Relaxed structures: Cu2GeSe3

In Cu2GeSe3, every Cu atom was replaced by Li or Au. Each began in the structure of Cu2GeSe3, and the atoms and the lattice relaxed within its symmetry.

Cu2GeSe3 (Cm), relaxed in vdW-DF3-opt2 (Quantum ESPRESSO):
{"group": "Cm", "cell": {"a": 6.904, "b": 11.896, "c": 6.805, "beta": 109.66}, "sites": [["Cu", "2a", 0.3218, 0, 0.9789], ["Cu", "2a", 0.3393, 0.5, 0.5114], ["Cu", "4b", 0.3332, 0.3352, 0.9777], ["Ge", "4b", 0.3406, 0.1663, 0.5154], ["Se", "2a", 0.4624, 0.5, 0.8798], ["Se", "2a", 0.4673, 0, 0.3588], ["Se", "4b", 0.4491, 0.3383, 0.3577], ["Se", "4b", 0.4701, 0.1656, 0.8963]]}

Li2GeSe3 (Cm), unstable to distortion according to a learned potential, relaxed in vdW-DF3-opt2 (Quantum ESPRESSO):
{"group": "Cm", "cell": {"a": 7.015, "b": 12.355, "c": 6.784, "beta": 105.46}, "sites": [["Ge", "4b", 0.3651, 0.1645, 0.5413], ["Li", "2a", 0.2751, 0, 0.9704], ["Li", "2a", 0.3508, 0.5, 0.4916], ["Li", "4b", 0.3168, 0.3395, 0.9636], ["Se", "2a", 0.4306, 0.5, 0.8537], ["Se", "2a", 0.4432, 0, 0.3681], ["Se", "4b", 0.0072, 0.1905, 0.3719], ["Se", "4b", 0.4496, 0.1643, 0.8928]]}

Li2GeSe3 (Cm), unstable to distortion according to a learned potential, relaxed in r2SCAN (our DFT code):
{"group": "Cm", "cell": {"a": 7.029, "b": 12.3, "c": 6.949, "beta": 106.32}, "sites": [["Ge", "4b", 0.3621, 0.1653, 0.5445], ["Li", "2a", 0.2777, 0, 0.9672], ["Li", "2a", 0.3475, 0.5, 0.4959], ["Li", "4b", 0.3227, 0.3407, 0.9607], ["Se", "2a", 0.4286, 0, 0.3764], ["Se", "2a", 0.4335, 0.5, 0.8471], ["Se", "4b", 0.0077, 0.1947, 0.3787], ["Se", "4b", 0.4523, 0.1643, 0.8842]]}

Au2GeSe3 (Cm), unstable to distortion according to a learned potential, relaxed in vdW-DF3-opt2 (Quantum ESPRESSO):
{"group": "Cm", "cell": {"a": 6.996, "b": 12.412, "c": 6.85, "beta": 95.81}, "sites": [["Au", "2a", 0.1936, 0.5, 0.442], ["Au", "2a", 0.4436, 0, 0.8765], ["Au", "4b", 0.4285, 0.3201, 0.0959], ["Ge", "4b", 0.2703, 0.1716, 0.4872], ["Se", "2a", 0.1422, 0, 0.6285], ["Se", "2a", 0.2603, 0.5, 0.0886], ["Se", "4b", 0.1076, 0.3344, 0.6546], ["Se", "4b", 0.2854, 0.1402, 0.133]]}

Au2GeSe3 (Cm), unstable to distortion according to a learned potential, relaxed in r2SCAN (our DFT code):
{"group": "Cm", "cell": {"a": 6.995, "b": 12.165, "c": 7.261, "beta": 91.34}, "sites": [["Au", "2a", 0.2227, 0, 0.1266], ["Au", "2a", 0.4753, 0.5, 0.6146], ["Au", "4b", 0.2545, 0.3217, 0.8674], ["Ge", "4b", 0.3801, 0.1675, 0.5104], ["Se", "2a", 0.0019, 0.5, 0.3448], ["Se", "2a", 0.4134, 0.5, 0.9561], ["Se", "4b", 0.046, 0.1676, 0.3829], ["Se", "4b", 0.4012, 0.1391, 0.8297]]}
